Relaxed structures: Ti2NbMo3

In Ti2NbMo3, a fraction x of the Nb atoms was replaced by Ta. Every composition used one cell of 12 atoms with 2 of these sites, and the atoms and the lattice relaxed.

Ti2NbMo3 (Pm), relaxed in r2SCAN (our DFT code):
{"group": "Pm", "cell": {"a": 4.372, "b": 3.203, "c": 7.264, "beta": 107.48}, "sites": [["Mo", "1a", 0.0019, 0, 0.0039], ["Mo", "1b", 0.1598, 0.5, 0.3195], ["Mo", "1b", 0.8404, 0.5, 0.6809], ["Nb", "1a", 0.3263, 0, 0.6528], ["Ti", "1a", 0.6721, 0, 0.3441], ["Ti", "1b", 0.4995, 0.5, 0.9989]]}

Ti2NbMo3 (Pm), relaxed in PBEsol (our DFT code):
{"group": "Pm", "cell": {"a": 4.354, "b": 3.164, "c": 7.196, "beta": 107.56}, "sites": [["Mo", "1a", 0.0016, 0, 0.0033], ["Mo", "1b", 0.1608, 0.5, 0.3217], ["Mo", "1b", 0.8396, 0.5, 0.6791], ["Nb", "1a", 0.3272, 0, 0.6544], ["Ti", "1a", 0.6713, 0, 0.3424], ["Ti", "1b", 0.4995, 0.5, 0.9991]]}

Ti2NbMo3 (Pm), relaxed in SOGGA (VASP):
{"group": "Pm", "cell": {"a": 4.354, "b": 3.157, "c": 7.168, "beta": 107.63}, "sites": [["Mo", "1a", 0.0015, 0, 0.0031], ["Mo", "1b", 0.1609, 0.5, 0.3218], ["Mo", "1b", 0.8395, 0.5, 0.6789], ["Nb", "1a", 0.3273, 0, 0.6546], ["Ti", "1a", 0.6713, 0, 0.3425], ["Ti", "1b", 0.4995, 0.5, 0.9991]]}

Ti2NbMo3 (Pm), relaxed in HSE06 (our DFT code):
{"group": "Pm", "cell": {"a": 4.326, "b": 3.197, "c": 7.265, "beta": 107.3}, "sites": [["Mo", "1a", 0.0021, 0, 0.0041], ["Mo", "1b", 0.1591, 0.5, 0.3181], ["Mo", "1b", 0.8411, 0.5, 0.6822], ["Nb", "1a", 0.3256, 0, 0.6513], ["Ti", "1a", 0.6729, 0, 0.3457], ["Ti", "1b", 0.4993, 0.5, 0.9986]]}

Ti4TaNbMo6 (Cm), relaxed in PBEsol (our DFT code):
{"group": "Cm", "cell": {"a": 8.715, "b": 6.334, "c": 7.194, "beta": 107.58}, "sites": [["Mo", "2a", 0, 0, 0.0026], ["Mo", "2a", 0.0012, 0.5, 0.0026], ["Mo", "4b", 0.0802, 0.2498, 0.3208], ["Mo", "4b", 0.4198, 0.25, 0.6791], ["Nb", "2a", 0.1637, 0, 0.6547], ["Ta", "2a", 0.1634, 0.5, 0.6535], ["Ti", "2a", 0.3351, 0.5, 0.3437], ["Ti", "2a", 0.3368, 0, 0.3438], ["Ti", "4b", 0.2499, 0.2492, 0.9997]]}

Ti4TaNbMo6 (Cm), relaxed in SOGGA (VASP):
{"group": "Cm", "cell": {"a": 8.717, "b": 6.321, "c": 7.166, "beta": 107.66}, "sites": [["Mo", "2a", 0.0012, 0.5, 0.0024], ["Mo", "2a", 0.5, 0.5, 0.0025], ["Mo", "4b", 0.0802, 0.2497, 0.3208], ["Mo", "4b", 0.4197, 0.25, 0.6788], ["Nb", "2a", 0.1637, 0, 0.6549], ["Ta", "2a", 0.1634, 0.5, 0.6538], ["Ti", "2a", 0.3351, 0.5, 0.3438], ["Ti", "2a", 0.3368, 0, 0.3438], ["Ti", "4b", 0.25, 0.2492, 0.9998]]}

Ti4TaNbMo6 (Cm), relaxed in HSE06 (our DFT code):
{"group": "Cm", "cell": {"a": 8.668, "b": 6.399, "c": 7.259, "beta": 107.35}, "sites": [["Mo", "2a", 0.0003, 0, 0.0034], ["Mo", "2a", 0.0015, 0.5, 0.0034], ["Mo", "4b", 0.0793, 0.2499, 0.3173], ["Mo", "4b", 0.4205, 0.25, 0.682], ["Nb", "2a", 0.1629, 0, 0.6516], ["Ta", "2a", 0.1626, 0.5, 0.6506], ["Ti", "2a", 0.3359, 0.5, 0.3469], ["Ti", "2a", 0.3376, 0, 0.3471], ["Ti", "4b", 0.2498, 0.2494, 0.9992]]}

Ti2TaMo3 (Pm), relaxed in r2SCAN (our DFT code):
{"group": "Pm", "cell": {"a": 4.383, "b": 3.203, "c": 7.252, "beta": 107.57}, "sites": [["Mo", "1a", 0.0012, 0, 0.0023], ["Mo", "1b", 0.1591, 0.5, 0.3182], ["Mo", "1b", 0.8402, 0.5, 0.6804], ["Ta", "1a", 0.3261, 0, 0.6523], ["Ti", "1a", 0.6734, 0, 0.3469], ["Ti", "1b", 0.4999, 0.5, 0.9999]]}

Ti2TaMo3 (Pm), relaxed in PBEsol (our DFT code):
{"group": "Pm", "cell": {"a": 4.361, "b": 3.169, "c": 7.192, "beta": 107.6}, "sites": [["Mo", "1a", 0.001, 0, 0.0019], ["Mo", "1b", 0.1599, 0.5, 0.3199], ["Mo", "1b", 0.8395, 0.5, 0.679], ["Ta", "1a", 0.3269, 0, 0.6538], ["Ti", "1a", 0.6726, 0, 0.3451], ["Ti", "1b", 0.5001, 0.5, 0.0003]]}

Ti2TaMo3 (Pm), relaxed in SOGGA (VASP):
{"group": "Pm", "cell": {"a": 4.363, "b": 3.163, "c": 7.166, "beta": 107.68}, "sites": [["Mo", "1a", 0.0009, 0, 0.0018], ["Mo", "1b", 0.1599, 0.5, 0.3198], ["Mo", "1b", 0.8394, 0.5, 0.6788], ["Ta", "1a", 0.327, 0, 0.654], ["Ti", "1a", 0.6726, 0, 0.3451], ["Ti", "1b", 0.5003, 0.5, 0.0005]]}

Ti2TaMo3 (Pm), relaxed in HSE06 (our DFT code):
{"group": "Pm", "cell": {"a": 4.343, "b": 3.2, "c": 7.255, "beta": 107.41}, "sites": [["Mo", "1a", 0.0014, 0, 0.0027], ["Mo", "1b", 0.1583, 0.5, 0.3165], ["Mo", "1b", 0.8408, 0.5, 0.6818], ["Ta", "1a", 0.3254, 0, 0.6508], ["Ti", "1a", 0.6741, 0, 0.3483], ["Ti", "1b", 0.5, 0.5, 0.9999]]}
